Crystal record: La4B2O4N (Cm)

La4B2O4N was modelled from La4B2N5 (C2/m) by replacing 80% of the N by O in an ordered pattern.

Structure relaxed by PBEsol in the program VASP. Relaxed separately: the machine-learned potential SevenNet-l3i5.

Computing times, on virtual CPUs of a shared Intel Xeon server
Method | k-points | One run
PBEsol (VASP) | 8×8×8 | 3.7 min on 8 CPUs
TPSS (VASP) | 8×8×8 | 6.8 min on 8 CPUs
SevenNet-l3i5 | n/a | 1.5 s on 1 CPU
One run is the wall time to compute the 11-atom cell from scratch, at fixed geometry with those k-points, plus any analysis of its bands, orbitals and charges, which differs between methods.

The density of states is a broadened average over interpolated bands, and can be 20% or more from the value at the Fermi level itself.

The crystal is monoclinic, Cm (No. 8), with a = 12.256 Å, b = 3.677 Å, c = 9.033 Å, β = 130.2°. Its sites are B 2a (0.9146, 0, 0.898), 2a (0.0870, 0, 0.103); O 2a (0.8727, 0, 0.704), 2a (0.1235, 0, 0.297), 2a (0.7895, 0, 0.887), 2a (0.5046, 0, 0.502); N 2a (0.2112, 0, 0.110); La 2a (0.8155, 0, 0.384), 2a (0.1827, 0, 0.611), 2a (0.5702, 0, 0.853), 2a (0.4285, 0, 0.153).

Property | Method and value
Formation energy (eV/atom) | PBEsol gives −2.309, SevenNet-l3i5 gives −2.301
Volume per atom (Å³) | PBEsol gives 14.13, SevenNet-l3i5 gives 14.56
Bulk modulus (GPa) | SevenNet-l3i5 gives 114
Density of states within 0.4 eV of E_F (states/eV per atom) | PBEsol gives 0.35

It has no band gap in PBEsol.

At 0 K, SevenNet-l3i5 finds no imaginary vibration in a supercell of 44 atoms. Its PBEsol energy of mixing from La4B2N5 and La4B2O5 in the C2/m structure is −42 meV/atom.